Computed properties of TiWC2 (R3m)

TiWC2 was built from TiMoC2 (R3m) by replacing Mo by W.

How was it computed?
Our DFT code relaxed the cell in r2SCAN, with our DFT code's soft PAW datasets, plane waves to 500 eV, Gaussian smearing of 0.1 eV. That geometry also served for RPA@r2SCAN (VASP). A copy was also relaxed with PBEsol (our DFT code) and the machine-learned potential SevenNet-0.

Computing times, on virtual CPUs of a shared AMD EPYC server
Method | k-points | One run
r2SCAN (our DFT code) | 14×14×14 | 51 s on 1 CPU
r2SCAN (VASP) | 14×14×14 | not given
PBEsol (our DFT code) | 14×14×14 | 29 s on 1 CPU
MGGAC (VASP) | 14×14×14 | not given
r2SCAN+rVV10 (our DFT code) | 14×14×14 | 27 s on 1 CPU
HSE03 (our DFT code) | 11×11×11 | 31 s on 4 CPUs
HSE06 (our DFT code) | 11×11×11 | 38 s on 4 CPUs
RPA@r2SCAN (VASP) | n/a | not given
SevenNet-0 | n/a | under 1 s on 1 CPU
One run is the wall time to compute the 4-atom cell from scratch, at fixed geometry with those k-points, plus any analysis of its bands, orbitals and charges, which differs between methods. The RPA's time for a cell covers about twenty starts of its program, on the primitive cell and several k-meshes, which count as one run.

The formation energy's elemental references include diamond-cubic C. The RPA's numerical error is about 5 meV per atom in a crystal with a clear gap and 15 in one without, or at times three times that, so it doesn't resolve smaller differences. The density of states is a broadened average over interpolated bands, and can be 20% or more from the value at the Fermi level itself.

Where are the atoms?
The crystal is trigonal, R3m (No. 160, hexagonal axes), with a = 3.005 Å, c = 15.790 Å. Its sites are C 3a (0, 0, 0.4228), 3a (0, 0, 0.5906); Ti 3a (0, 0, 0.9998); W 3a (0, 0, 0.1758).

What does the calculation predict?
Property | r2SCAN | PBEsol | RPA@r2SCAN | SevenNet-0
Formation energy (eV/atom) | −0.633 | −0.585 | −0.566 | −0.464
Volume per atom (Å³) | 10.29 | 10.12 | n/a | 10.46
Bulk modulus (GPa) | n/a | 330 | n/a | 313
Density of states at E_F (states/eV per atom) | 0.05 | 0.07 | n/a | n/a
Shear modulus (GPa) | n/a | 234 | n/a | 108
Debye temperature from elasticity (K) | n/a | 718 | n/a | 498
Highest phonon at Γ (cm⁻¹) | 755 | 753 | n/a | 690

It has no band gap in r2SCAN, and the states at the Fermi level are mainly Ti d and W d. It has none in HSE03 or HSE06 either.

What is known of its stability?
At 0 K, r2SCAN finds no imaginary vibration at the zone centre.